Relaxed structures: ScNb2Al

In ScNb2Al, every Al atom was replaced by Mg, Si or Zn. Each began in the structure of ScNb2Al, and the atoms and the lattice relaxed within its symmetry.

ScNb2Al (P4/mmm), relaxed in optB86b-vdW (VASP):
{"group": "P4/mmm", "cell": {"a": 3.994, "c": 4.549}, "sites": [["Al", "1c", 0.5, 0.5, 0], ["Nb", "2e", 0, 0.5, 0.5], ["Sc", "1a", 0, 0, 0]]}

ScNb2Al (P4/mmm), relaxed in BEEF-vdW (VASP):
{"group": "P4/mmm", "cell": {"a": 4.024, "c": 4.568}, "sites": [["Al", "1c", 0.5, 0.5, 0], ["Nb", "2e", 0, 0.5, 0.5], ["Sc", "1a", 0, 0, 0]]}

ScNb2Al (P4/mmm), relaxed in HISS (our DFT code):
{"group": "P4/mmm", "cell": {"a": 4.015, "c": 4.554}, "sites": [["Al", "1c", 0.5, 0.5, 0], ["Nb", "2e", 0, 0.5, 0.5], ["Sc", "1a", 0, 0, 0]]}

ScNb2Mg (P4/mmm), relaxed in PBEsol (our DFT code):
{"group": "P4/mmm", "cell": {"a": 4.065, "c": 4.574}, "sites": [["Mg", "1c", 0.5, 0.5, 0], ["Nb", "2e", 0, 0.5, 0.5], ["Sc", "1a", 0, 0, 0]]}

ScNb2Mg (P4/mmm), relaxed in optB86b-vdW (VASP):
{"group": "P4/mmm", "cell": {"a": 4.091, "c": 4.57}, "sites": [["Mg", "1c", 0.5, 0.5, 0], ["Nb", "2e", 0, 0.5, 0.5], ["Sc", "1a", 0, 0, 0]]}

ScNb2Mg (P4/mmm), relaxed in BEEF-vdW (VASP):
{"group": "P4/mmm", "cell": {"a": 4.138, "c": 4.578}, "sites": [["Mg", "1c", 0.5, 0.5, 0], ["Nb", "2e", 0, 0.5, 0.5], ["Sc", "1a", 0, 0, 0]]}

ScNb2Mg (P4/mmm), relaxed in HSE06 (our DFT code):
{"group": "P4/mmm", "cell": {"a": 4.146, "c": 4.526}, "sites": [["Mg", "1c", 0.5, 0.5, 0], ["Nb", "2e", 0, 0.5, 0.5], ["Sc", "1a", 0, 0, 0]]}

ScNb2Mg (P4/mmm), relaxed in HISS (our DFT code):
{"group": "P4/mmm", "cell": {"a": 4.161, "c": 4.52}, "sites": [["Mg", "1c", 0.5, 0.5, 0], ["Nb", "2e", 0, 0.5, 0.5], ["Sc", "1a", 0, 0, 0]]}

ScNb2Si (P4/mmm), unstable to distortion according to a learned potential, relaxed in PBEsol (our DFT code):
{"group": "P4/mmm", "cell": {"a": 3.905, "c": 4.442}, "sites": [["Nb", "2e", 0, 0.5, 0.5], ["Sc", "1a", 0, 0, 0], ["Si", "1c", 0.5, 0.5, 0]]}

ScNb2Si (P4/mmm), unstable to distortion according to a learned potential, relaxed in optB86b-vdW (VASP):
{"group": "P4/mmm", "cell": {"a": 3.927, "c": 4.468}, "sites": [["Nb", "2e", 0, 0.5, 0.5], ["Sc", "1a", 0, 0, 0], ["Si", "1c", 0.5, 0.5, 0]]}

ScNb2Si (P4/mmm), unstable to distortion according to a learned potential, relaxed in BEEF-vdW (VASP):
{"group": "P4/mmm", "cell": {"a": 3.954, "c": 4.477}, "sites": [["Nb", "2e", 0, 0.5, 0.5], ["Sc", "1a", 0, 0, 0], ["Si", "1c", 0.5, 0.5, 0]]}

ScNb2Si (P4/mmm), unstable to distortion according to a learned potential, relaxed in HSE06 (our DFT code):
{"group": "P4/mmm", "cell": {"a": 3.938, "c": 4.464}, "sites": [["Nb", "2e", 0, 0.5, 0.5], ["Sc", "1a", 0, 0, 0], ["Si", "1c", 0.5, 0.5, 0]]}

ScNb2Si (P4/mmm), unstable to distortion according to a learned potential, relaxed in HISS (our DFT code):
{"group": "P4/mmm", "cell": {"a": 3.944, "c": 4.447}, "sites": [["Nb", "2e", 0, 0.5, 0.5], ["Sc", "1a", 0, 0, 0], ["Si", "1c", 0.5, 0.5, 0]]}

ScNb2Zn (P4/mmm), relaxed in PBEsol (our DFT code):
{"group": "P4/mmm", "cell": {"a": 3.945, "c": 4.47}, "sites": [["Nb", "2e", 0, 0.5, 0.5], ["Sc", "1a", 0, 0, 0], ["Zn", "1c", 0.5, 0.5, 0]]}

ScNb2Zn (P4/mmm), relaxed in optB86b-vdW (VASP):
{"group": "P4/mmm", "cell": {"a": 3.965, "c": 4.498}, "sites": [["Nb", "2e", 0, 0.5, 0.5], ["Sc", "1a", 0, 0, 0], ["Zn", "1c", 0.5, 0.5, 0]]}

ScNb2Zn (P4/mmm), relaxed in BEEF-vdW (VASP):
{"group": "P4/mmm", "cell": {"a": 4.011, "c": 4.525}, "sites": [["Nb", "2e", 0, 0.5, 0.5], ["Sc", "1a", 0, 0, 0], ["Zn", "1c", 0.5, 0.5, 0]]}

ScNb2Zn (P4/mmm), relaxed in HSE06 (our DFT code):
{"group": "P4/mmm", "cell": {"a": 3.942, "c": 4.651}, "sites": [["Nb", "2e", 0, 0.5, 0.5], ["Sc", "1a", 0, 0, 0], ["Zn", "1c", 0.5, 0.5, 0]]}

ScNb2Zn (P4/mmm), relaxed in HISS (our DFT code):
{"group": "P4/mmm", "cell": {"a": 3.93, "c": 4.688}, "sites": [["Nb", "2e", 0, 0.5, 0.5], ["Sc", "1a", 0, 0, 0], ["Zn", "1c", 0.5, 0.5, 0]]}

ScNb2Si (P4/mmm), held on the lattice of ScNb2Al, relaxed in r2SCAN (our DFT code):
{"group": "P4/mmm", "cell": {"a": 4.011, "c": 4.576}, "sites": [["Nb", "2e", 0, 0.5, 0.5], ["Sc", "1a", 0, 0, 0], ["Si", "1c", 0.5, 0.5, 0]]}

ScNb2Si (P4/mmm), held on the lattice of ScNb2Al, relaxed in PBEsol (our DFT code):
{"group": "P4/mmm", "cell": {"a": 3.974, "c": 4.533}, "sites": [["Nb", "2e", 0, 0.5, 0.5], ["Sc", "1a", 0, 0, 0], ["Si", "1c", 0.5, 0.5, 0]]}

ScNb2Si (P4/mmm), held on the lattice of ScNb2Al, relaxed in optB86b-vdW (VASP):
{"group": "P4/mmm", "cell": {"a": 3.994, "c": 4.549}, "sites": [["Nb", "2e", 0, 0.5, 0.5], ["Sc", "1a", 0, 0, 0], ["Si", "1c", 0.5, 0.5, 0]]}

ScNb2Si (P4/mmm), held on the lattice of ScNb2Al, relaxed in BEEF-vdW (VASP):
{"group": "P4/mmm", "cell": {"a": 4.024, "c": 4.568}, "sites": [["Nb", "2e", 0, 0.5, 0.5], ["Sc", "1a", 0, 0, 0], ["Si", "1c", 0.5, 0.5, 0]]}

ScNb2Si (P4/mmm), held on the lattice of ScNb2Al, relaxed in HSE06 (our DFT code):
{"group": "P4/mmm", "cell": {"a": 4.005, "c": 4.567}, "sites": [["Nb", "2e", 0, 0.5, 0.5], ["Sc", "1a", 0, 0, 0], ["Si", "1c", 0.5, 0.5, 0]]}

ScNb2Si (P4/mmm), held on the lattice of ScNb2Al, relaxed in HISS (our DFT code):
{"group": "P4/mmm", "cell": {"a": 4.015, "c": 4.554}, "sites": [["Nb", "2e", 0, 0.5, 0.5], ["Sc", "1a", 0, 0, 0], ["Si", "1c", 0.5, 0.5, 0]]}
